Relaxed structures: In2CuMnS4

In In2CuMnS4, every Mn atom was replaced by Ti, V or Cr. Each began in the structure of In2CuMnS4, and the atoms and the lattice relaxed within its symmetry.

In2CuMnS4 (Amm2), spin-polarized, relaxed in r2SCAN (GPAW):
{"group": "Amm2", "cell": {"a": 4.033, "b": 8.072, "c": 11.25}, "sites": [["Cu", "2a", 0, 0, 0.0045], ["In", "4e", 0.5, 0.2459, 0.247], ["Mn", "2a", 0, 0, 0.4904], ["S", "2b", 0.5, 0, 0.1077], ["S", "2b", 0.5, 0, 0.6087], ["S", "4d", 0, 0.2419, 0.8854]]}

In2CuMnS4 (Amm2), spin-polarized, relaxed in LDA (SIESTA):
{"group": "Amm2", "cell": {"a": 3.942, "b": 7.847, "c": 11.004}, "sites": [["Cu", "2a", 0, 0, 0.0047], ["In", "4e", 0.5, 0.2469, 0.7475], ["Mn", "2a", 0, 0, 0.4897], ["S", "2b", 0.5, 0, 0.1088], ["S", "2b", 0.5, 0, 0.5982], ["S", "4d", 0, 0.2441, 0.8899]]}

In2CuTiS4 (Amm2), unstable to distortion according to a learned potential, relaxed in r2SCAN (GPAW):
{"group": "Amm2", "cell": {"a": 3.894, "b": 7.396, "c": 13.027}, "sites": [["Cu", "2a", 0, 0, 0.0345], ["In", "4e", 0.5, 0.2059, 0.7563], ["S", "2b", 0.5, 0, 0.1422], ["S", "2b", 0.5, 0, 0.5674], ["S", "4d", 0, 0.2284, 0.8958], ["Ti", "2a", 0, 0, 0.4756]]}

In2CuTiS4 (Amm2), unstable to distortion according to a learned potential, relaxed in LDA (SIESTA):
{"group": "Amm2", "cell": {"a": 3.82, "b": 7.381, "c": 12.646}, "sites": [["Cu", "2a", 0, 0, 0.0261], ["In", "4e", 0.5, 0.2094, 0.7496], ["S", "2b", 0.5, 0, 0.131], ["S", "2b", 0.5, 0, 0.5653], ["S", "4d", 0, 0.2255, 0.8927], ["Ti", "2a", 0, 0, 0.4693]]}

In2CuVS4 (Amm2), spin-polarized, relaxed in r2SCAN (GPAW):
{"group": "Amm2", "cell": {"a": 4.028, "b": 7.304, "c": 12.269}, "sites": [["Cu", "2a", 0, 0, 0.0249], ["In", "4e", 0.5, 0.2064, 0.7531], ["S", "2b", 0.5, 0, 0.1353], ["S", "2b", 0.5, 0, 0.5627], ["S", "4d", 0, 0.2306, 0.8859], ["V", "2a", 0, 0, 0.4752]]}

In2CuVS4 (Amm2), spin-polarized, relaxed in LDA (SIESTA):
{"group": "Amm2", "cell": {"a": 3.931, "b": 7.269, "c": 12.033}, "sites": [["Cu", "2a", 0, 0, 0.0257], ["In", "4e", 0.5, 0.2087, 0.7514], ["S", "2b", 0.5, 0, 0.1298], ["S", "2b", 0.5, 0, 0.5614], ["S", "4d", 0, 0.2298, 0.8906], ["V", "2a", 0, 0, 0.475]]}

In2CuCrS4 (Amm2), spin-polarized, relaxed in r2SCAN (GPAW):
{"group": "Amm2", "cell": {"a": 3.996, "b": 8.027, "c": 11.218}, "sites": [["Cr", "2a", 0, 0, 0.4901], ["Cu", "2a", 0, 0, 0.0033], ["In", "4e", 0.5, 0.2486, 0.2473], ["S", "2b", 0.5, 0, 0.1107], ["S", "2b", 0.5, 0, 0.6143], ["S", "4d", 0, 0.2368, 0.8816]]}

In2CuCrS4 (Amm2), spin-polarized, relaxed in LDA (SIESTA):
{"group": "Amm2", "cell": {"a": 3.936, "b": 7.949, "c": 10.974}, "sites": [["Cr", "2a", 0, 0, 0.4909], ["Cu", "2a", 0, 0, 0.0024], ["In", "4e", 0.5, 0.2495, 0.2469], ["S", "2b", 0.5, 0, 0.1074], ["S", "2b", 0.5, 0, 0.6048], ["S", "4d", 0, 0.2407, 0.8884]]}

In2CuTiS4 (Amm2), held on the lattice of In2CuMnS4, spin-polarized, relaxed in PBEsol (VASP):
{"group": "Amm2", "cell": {"a": 3.971, "b": 7.908, "c": 11.119}, "sites": [["Cu", "2a", 0, 0, 0.0504], ["In", "4e", 0.5, 0.1894, 0.7502], ["S", "2b", 0.5, 0, 0.1642], ["S", "2b", 0.5, 0, 0.5314], ["S", "4d", 0, 0.2079, 0.9016], ["Ti", "2a", 0, 0, 0.4267]]}

In2CuTiS4 (Amm2), held on the lattice of In2CuMnS4, spin-polarized, relaxed in LDA (SIESTA):
{"group": "Amm2", "cell": {"a": 3.944, "b": 7.847, "c": 11.0}, "sites": [["Cu", "2a", 0, 0, 0.0614], ["In", "4e", 0.5, 0.1793, 0.7514], ["S", "2b", 0.5, 0, 0.1847], ["S", "2b", 0.5, 0, 0.5133], ["S", "4d", 0, 0.2043, 0.909], ["Ti", "2a", 0, 0, 0.396]]}
